Relaxed structures: GeSi3

The amount of P in GeSi3 was varied, by putting it in place of one Ge atom in cells of 32 and 16 atoms. In each cell the atoms and the lattice relaxed.

P substituting for Ge in GeSi3 (Pmma), 12.5% P, relaxed in r2SCAN (VASP):
{"group": "Fmm2", "cell": {"a": 7.754, "b": 15.477, "c": 21.818}, "sites": [["Ge", "4a", 0, 0, 0.408], ["Ge", "8c", 0, 0.1239, 0.2192], ["Ge", "8c", 0, 0.1252, 0.718], ["Ge", "8c", 0, 0.2488, 0.9061], ["P", "4a", 0, 0, 0.9066], ["Si", "4a", 0, 0, 0.1544], ["Si", "4a", 0, 0, 0.6544], ["Si", "8b", 0.25, 0.25, 0.0923], ["Si", "8b", 0.25, 0.25, 0.3429], ["Si", "8c", 0, 0.1224, 0.9695], ["Si", "8c", 0, 0.1263, 0.4709], ["Si", "8c", 0, 0.2498, 0.154], ["Si", "8d", 0.2472, 0, 0.8441], ["Si", "8d", 0.2497, 0, 0.5936], ["Si", "16e", 0.2477, 0.1251, 0.7827], ["Si", "16e", 0.2499, 0.1238, 0.5312]]}

P substituting for Ge in GeSi3 (Pmma), 12.5% P, relaxed in PBEsol (GPAW):
{"group": "Fmm2", "cell": {"a": 7.765, "b": 15.497, "c": 21.829}, "sites": [["Ge", "4a", 0, 0, 0.4081], ["Ge", "8c", 0, 0.1238, 0.2192], ["Ge", "8c", 0, 0.1253, 0.7179], ["Ge", "8c", 0, 0.2487, 0.9062], ["P", "4a", 0, 0, 0.9066], ["Si", "4a", 0, 0, 0.1542], ["Si", "4a", 0, 0, 0.6542], ["Si", "8b", 0.25, 0.25, 0.0921], ["Si", "8b", 0.25, 0.25, 0.3428], ["Si", "8c", 0, 0.1221, 0.9696], ["Si", "8c", 0, 0.1264, 0.4712], ["Si", "8c", 0, 0.2497, 0.1538], ["Si", "8d", 0.2467, 0, 0.8441], ["Si", "8d", 0.2497, 0, 0.5936], ["Si", "16e", 0.2475, 0.125, 0.7828], ["Si", "16e", 0.2499, 0.1237, 0.0313]]}

P substituting for Ge in GeSi3 (Pmma), 25% P, relaxed in r2SCAN (VASP):
16
Lattice="-3.8644 3.8605 0 -3.8644 -3.8605 0 3.8644 0 10.8394" pbc="T T T"
Si -4.831 -1.93 0.696
Si -4.831 1.93 0.696
Si -4.864 0 2.022
Si -0.933 0 2.022
Ge -2.898 0 3.375
P 0.966 0 3.372
Si -2.898 -1.966 4.729
Si -2.898 1.966 4.729
Si -0.966 -1.93 6.046
Si -0.966 1.93 6.046
Ge -4.796 0 7.449
Ge -1 0 7.449
Si 0.966 0 8.813
Si -2.898 0 8.891
Si 0.966 -1.896 10.191
Si 0.966 1.896 10.191

P substituting for Ge in GeSi3 (Pmma), 25% P, relaxed in PBEsol (GPAW):
16
Lattice="-3.8661 3.8613 0 -3.8661 -3.8613 0 3.8661 0 10.8599" pbc="T T T"
Si -4.833 -1.931 0.695
Si -4.833 1.931 0.695
Si -4.872 0 2.022
Si -0.927 0 2.022
Ge -2.9 0 3.379
P 0.967 0 3.376
Si -2.9 -1.973 4.738
Si -2.9 1.973 4.738
Si -0.967 -1.931 6.055
Si -0.967 1.931 6.055
Ge -4.79 0 7.465
Ge -1.009 0 7.465
Si 0.967 0 8.822
Si -2.9 0 8.924
Si 0.967 -1.889 10.213
Si 0.967 1.889 10.213
